Relaxed structures: Ag2GeS3

Films of Ag2GeS3 were cut with (010) or (100) faces. Each has the bulk's composition, and bare surfaces. Indices refer to the conventional cell of the ordered crystal (Imm2). The in-plane lattice was held at the bulk's, and all atoms relaxed.

The (010) surface of Ag2GeS3 (Imm2), 11.6 Å film, relaxed in HSE06 (VASP):
12
Lattice="3.7531 0 0 0 6.0754 0 0 0 22.5546" pbc="T T F"
S 1.877 1.747 6.4
Ag 0 0.194 7.039
Ge 1.877 2.78 8.28
S 0 4.202 8.362
S 1.877 1.669 10.149
Ag 0 6.016 10.245
Ag 1.877 2.979 12.31
S 0 4.707 12.406
S 1.877 1.164 14.193
Ge 0 5.818 14.274
Ag 1.877 3.232 15.516
S 0 4.784 16.155

The (010) surface of Ag2GeS3 (Imm2), 11.6 Å film, relaxed in PBEsol (GPAW):
12
Lattice="3.8226 0 0 0 5.8396 0 0 0 22.5546" pbc="T T F"
S 1.911 1.615 6.429
Ag 0 0.256 7.166
Ge 1.911 2.672 8.329
S 0 4.066 8.422
S 1.911 1.546 10.233
Ag 0 5.808 10.243
Ag 1.911 2.888 12.312
S 0 4.466 12.322
S 1.911 1.146 14.133
Ge 0 5.592 14.226
Ag 1.911 3.176 15.388
S 0 4.535 16.126

The (010) surface of Ag2GeS3 (Imm2), 11.6 Å film, relaxed in r2SCAN (VASP):
12
Lattice="3.7611 0 0 0 6.0331 0 0 0 22.5546" pbc="T T F"
S 1.881 1.719 6.414
Ag 0 0.217 7.13
Ge 1.881 2.759 8.297
S 0 4.182 8.386
S 1.881 1.643 10.175
Ag 0 5.971 10.238
Ag 1.881 2.955 12.316
S 0 4.66 12.379
S 1.881 1.165 14.169
Ge 0 5.776 14.258
Ag 1.881 3.234 15.425
S 0 4.736 16.141
